Relaxed structures: HfSnS4

In HfSnS4, every Hf atom was replaced by Ti or Mo. Each began in the structure of HfSnS4, and the atoms and the lattice relaxed within its symmetry.

HfSnS4 (I-4), relaxed in r2SCAN (VASP):
{"group": "I-4", "cell": {"a": 5.814, "c": 10.376}, "sites": [["Hf", "2c", 0, 0.5, 0.25], ["S", "8g", 0.2408, 0.7523, 0.1275], ["Sn", "2a", 0, 0, 0]]}

HfSnS4 (I-4), relaxed in LDA (VASP) (doubtful: it relaxed to a cell whose proportions differ from the given one's by over 8%):
{"group": "I-4", "cell": {"a": 5.358, "c": 10.635}, "sites": [["Hf", "2c", 0, 0.5, 0.25], ["S", "8g", 0.2261, 0.75, 0.6278], ["Sn", "2a", 0, 0, 0]]}

HfSnS4 (I-4), relaxed in mBEEF (VASP):
{"group": "I-4", "cell": {"a": 5.981, "c": 10.32}, "sites": [["Hf", "2c", 0, 0.5, 0.25], ["S", "8g", 0.2257, 0.7514, 0.1275], ["Sn", "2a", 0, 0, 0]]}

TiSnS4 (I-4), relaxed in mBEEF (VASP):
{"group": "I-4", "cell": {"a": 5.835, "c": 10.094}, "sites": [["S", "8g", 0.2261, 0.74, 0.131], ["Sn", "2a", 0, 0, 0], ["Ti", "2c", 0, 0.5, 0.25]]}

MoSnS4 (I-4), unstable to distortion according to a learned potential, relaxed in LDA (VASP):
{"group": "I-4", "cell": {"a": 5.345, "c": 10.687}, "sites": [["Mo", "2c", 0, 0.5, 0.25], ["S", "8g", 0.1927, 0.2252, 0.3681], ["Sn", "2a", 0, 0, 0]]}

MoSnS4 (I-4), unstable to distortion according to a learned potential, relaxed in mBEEF (VASP):
{"group": "I-4", "cell": {"a": 5.897, "c": 10.78}, "sites": [["Mo", "2c", 0, 0.5, 0.25], ["S", "8g", 0.2043, 0.2714, 0.3664], ["Sn", "2a", 0, 0, 0]]}

TiSnS4 (I-4), held on the lattice of HfSnS4, relaxed in r2SCAN (VASP):
{"group": "I-4", "cell": {"a": 5.814, "c": 10.376}, "sites": [["S", "8g", 0.2259, 0.7407, 0.1309], ["Sn", "2a", 0, 0, 0], ["Ti", "2c", 0, 0.5, 0.25]]}

TiSnS4 (I-4), held on the lattice of HfSnS4, relaxed in PBEsol (Quantum ESPRESSO):
{"group": "I-4", "cell": {"a": 5.675, "c": 10.393}, "sites": [["S", "8g", 0.2363, 0.7398, 0.1322], ["Sn", "2a", 0, 0, 0], ["Ti", "2c", 0, 0.5, 0.25]]}

TiSnS4 (I-4), held on the lattice of HfSnS4, relaxed in LDA (VASP) (doubtful: it relaxed to a cell whose proportions differ from the given one's by over 8%):
{"group": "I-4", "cell": {"a": 5.358, "c": 10.636}, "sites": [["S", "8g", 0.2372, 0.2421, 0.3681], ["Sn", "2a", 0, 0, 0], ["Ti", "2c", 0, 0.5, 0.25]]}

TiSnS4 (I-4), held on the lattice of HfSnS4, relaxed in mBEEF (VASP):
{"group": "I-4", "cell": {"a": 5.981, "c": 10.32}, "sites": [["S", "8g", 0.2114, 0.741, 0.1312], ["Sn", "2a", 0, 0, 0], ["Ti", "2c", 0, 0.5, 0.25]]}
